Relaxed structures: InAl3As4

One point defect at a time was put into InAl3As4: As vacancy (next to 3 Al and 1 In); As vacancy (next to 4 Al); As-on-In antisite. The perfect cell has 32 atoms. Its lattice was held, and the atoms relaxed.

InAl3As4 (I212121), relaxed in r2SCAN:
{"group": "I2_12_12_1", "cell": {"a": 5.78, "b": 5.782, "c": 23.104}, "sites": [["Al", "4c", 0, 0.25, 0.1884], ["Al", "4c", 0, 0.25, 0.6908], ["Al", "4c", 0, 0.25, 0.9353], ["As", "4a", 0.2443, 0, 0.25], ["As", "4b", 0.25, 0.025, 0], ["As", "8d", 0.2353, 0.4908, 0.8702], ["In", "4c", 0, 0.25, 0.4355]]}

InAl3As4 (I212121), relaxed in PBEsol:
{"group": "I2_12_12_1", "cell": {"a": 5.772, "b": 5.773, "c": 23.072}, "sites": [["Al", "4c", 0, 0.25, 0.1853], ["Al", "4c", 0, 0.25, 0.4382], ["Al", "4c", 0, 0.25, 0.9409], ["As", "4a", 0.2258, 0.5, 0.25], ["As", "4b", 0.25, 0.4939, 0.5], ["As", "8d", 0.2412, 0.0146, 0.1203], ["In", "4c", 0, 0.25, 0.6855]]}

A neutral As vacancy (next to 3 Al and 1 In) in InAl3As4 (I212121), 32-atom cell, spin-polarized, relaxed in r2SCAN:
31
Lattice="-5.7821 5.7799 0 -5.7821 -5.7799 0 2.8911 2.8899 11.5519" pbc="T T T"
As -7.279 -2.928 0.021
As -10.183 -0.083 0.02
Al -2.963 -1.513 1.318
Al -5.83 1.394 1.315
Al -5.808 -4.361 1.428
Al -8.705 -1.478 1.435
As -4.332 2.761 2.748
As -4.288 -2.956 2.822
As -1.571 0.015 2.758
As -7.31 0.073 2.779
In -5.72 -1.325 4.337
Al -2.964 1.398 4.283
Al -8.595 1.507 4.326
In -5.865 4.24 4.289
As -1.561 2.868 5.736
As -4.25 5.815 5.699
As -4.273 0.178 5.956
As -7.209 2.764 5.962
Al -2.512 4.715 6.936
Al -2.892 -1.458 7.156
In 0.011 1.458 7.31
In -5.281 1.916 8.006
As -1.526 -0.136 8.697
As -4.266 -2.786 8.764
As -7.175 0.025 8.777
Al -3.027 1.303 9.993
Al -5.896 4.171 10.031
Al -2.951 7.178 10.12
Al -0.053 4.274 10.172
As -1.575 2.779 11.434
As -4.417 5.677 11.43

A neutral As vacancy (next to 3 Al and 1 In) in InAl3As4 (I212121), 32-atom cell, spin-polarized, relaxed in PBEsol:
31
Lattice="-5.7722 5.7729 0 -5.7722 -5.7729 0 2.8861 2.8864 11.5362" pbc="T T T"
As -7.264 -2.92 0.021
As -10.161 -0.081 0.019
Al -2.964 -1.514 1.308
Al -5.82 1.393 1.31
Al -5.791 -4.35 1.429
Al -8.69 -1.475 1.436
As -1.57 0.008 2.748
As -4.327 2.757 2.746
As -4.281 -2.944 2.834
As -7.298 0.075 2.779
In -5.72 -1.318 4.344
Al -2.963 1.387 4.276
Al -8.574 1.506 4.332
In -5.865 4.227 4.281
As -1.559 2.854 5.729
As -4.261 5.808 5.685
As -4.28 0.188 5.963
As -7.171 2.74 5.976
Al -2.516 4.708 6.928
Al -2.881 -1.457 7.134
In 0.014 1.459 7.308
In -5.258 1.921 8
As -4.253 -2.773 8.75
As -1.522 -0.138 8.685
As -7.144 0.044 8.76
Al -3.042 1.314 9.956
Al -5.869 4.149 10.002
Al -2.946 7.171 10.105
Al -0.054 4.27 10.163
As -1.583 2.77 11.407
As -4.413 5.664 11.407

A neutral As vacancy (next to 4 Al) in InAl3As4 (I212121), 32-atom cell, spin-polarized, relaxed in r2SCAN:
31
Lattice="-5.7821 5.7799 0 -5.7821 -5.7799 0 2.8911 2.8899 11.5519" pbc="T T T"
As -10.107 -0.021 0.001
As -7.125 -2.754 0.089
Al -3.137 -1.505 1.188
Al -5.862 1.233 1.16
Al -5.823 -4.407 1.406
Al -8.746 -1.484 1.46
As -1.66 -0.013 2.648
As -4.377 2.659 2.658
As -4.319 -3.019 2.788
As -7.333 0.054 2.79
Al -2.937 1.402 4.22
In -5.857 4.265 4.163
In -5.811 -1.469 4.288
Al -8.683 1.438 4.331
As -1.629 2.847 5.744
As -4.25 5.715 5.749
As -4.199 -0.022 5.777
As -7.349 2.895 5.84
Al -2.835 -1.358 7.324
In -0.056 1.394 7.259
In -5.663 1.505 7.323
Al -2.915 4.284 7.268
As -4.26 -2.832 8.736
As -1.504 5.714 8.763
As -1.546 0.049 8.932
As -4.133 2.945 8.933
Al -5.415 -1.067 9.907
Al -5.77 4.348 10.129
Al -2.886 7.231 10.181
Al -2.551 1.78 10.7
As -4.369 5.798 11.524

A neutral As vacancy (next to 4 Al) in InAl3As4 (I212121), 32-atom cell, spin-polarized, relaxed in PBEsol:
31
Lattice="-5.7722 5.7729 0 -5.7722 -5.7729 0 2.8861 2.8864 11.5362" pbc="T T T"
As -10.083 -0.016 0
As -7.098 -2.735 0.089
Al -5.832 1.206 1.129
Al -3.154 -1.483 1.167
Al -5.813 -4.403 1.404
Al -8.732 -1.483 1.465
As -1.667 -0.02 2.636
As -4.379 2.644 2.644
As -4.307 -3.008 2.782
As -7.312 0.06 2.783
In -5.856 4.249 4.145
Al -2.933 1.401 4.213
In -5.802 -1.468 4.279
Al -8.661 1.444 4.33
As -1.623 2.842 5.734
As -4.253 5.702 5.726
As -4.194 -0.026 5.769
As -7.326 2.893 5.849
In -0.062 1.381 7.245
Al -2.832 -1.35 7.326
In -5.645 1.491 7.329
Al -2.92 4.275 7.254
As -4.258 -2.84 8.718
As -1.512 5.703 8.75
As -1.556 0.067 8.938
As -4.117 2.934 8.935
Al -5.409 -1.071 9.902
Al -5.757 4.35 10.114
Al -2.882 7.224 10.17
Al -2.525 1.8 10.698
As -4.361 5.793 11.52

A neutral As-on-In antisite in InAl3As4 (I212121), 32-atom cell, relaxed in r2SCAN:
32
Lattice="-5.7821 5.7799 0 -5.7821 -5.7799 0 2.8911 2.8899 11.5519" pbc="T T T"
As -7.227 -2.859 -0.001
As -10.119 -0.034 0.003
As -4.337 -0.031 -0.001
As -7.227 2.924 0.003
Al -5.785 -4.34 1.371
Al -8.67 -1.442 1.423
Al -2.894 -1.448 1.423
Al -5.779 1.45 1.371
As -4.29 -2.973 2.771
As -7.274 0.083 2.771
As -1.513 0.089 2.783
As -4.269 2.801 2.783
In -5.782 -1.445 4.287
Al -8.673 1.445 4.255
Al -2.891 1.445 4.304
As -5.782 4.335 4.285
As -4.197 -0.002 5.784
As -7.387 2.883 5.765
As -1.585 2.892 5.784
As -4.177 5.787 5.765
Al -2.893 -1.448 7.272
In 0.005 1.439 7.263
In -5.787 1.451 7.263
Al -2.889 4.338 7.272
As -4.284 -2.808 8.778
As -1.497 -0.088 8.772
As -4.285 2.978 8.772
As -1.498 5.698 8.778
Al -2.891 1.445 10.124
Al -2.891 7.225 10.13
Al -5.782 4.335 10.186
Al 0 4.335 10.187

A neutral As-on-In antisite in InAl3As4 (I212121), 32-atom cell, relaxed in PBEsol:
32
Lattice="-5.7722 5.7729 0 -5.7722 -5.7729 0 2.8861 2.8864 11.5362" pbc="T T T"
As -7.215 -2.854 -0.001
As -10.102 -0.036 0.004
As -4.329 -0.033 -0.001
As -7.215 2.922 0.004
Al -5.777 -4.336 1.367
Al -8.656 -1.442 1.426
Al -2.888 -1.445 1.426
Al -5.767 1.45 1.367
As -4.287 -2.968 2.769
As -7.258 0.082 2.769
As -1.504 0.084 2.788
As -4.268 2.802 2.788
Al -8.658 1.443 4.248
In -5.772 -1.443 4.281
Al -2.886 1.443 4.302
As -5.772 4.33 4.279
As -4.194 -0.003 5.777
As -7.365 2.883 5.75
As -1.578 2.89 5.777
As -4.179 5.776 5.75
Al -2.886 -1.448 7.26
In 0.005 1.436 7.252
In -5.778 1.451 7.252
Al -2.886 4.335 7.26
As -4.279 -2.807 8.762
As -1.491 -0.088 8.758
As -4.281 2.974 8.758
As -1.494 5.693 8.762
Al -2.886 1.443 10.106
Al -2.886 7.216 10.113
Al -5.772 4.33 10.176
Al 0 4.33 10.175
